Relaxed structures: GaVO2Se2

In GaVO2Se2, every Ga atom was replaced by Al, Sc or Bi. Each began in the structure of GaVO2Se2, and the atoms and the lattice relaxed within its symmetry.

AlVO2Se2 (P-6m2), held on the lattice of GaVO2Se2, spin-polarized, relaxed in PBE+D3(BJ) (VASP):
{"group": "P-6m2", "cell": {"a": 2.786, "c": 13.357}, "sites": [["Al", "1d", "1/3", "2/3", 0.5], ["O", "2h", "1/3", "2/3", 0.085], ["Se", "2g", 0, 0, 0.3039], ["V", "1a", 0, 0, 0]]}
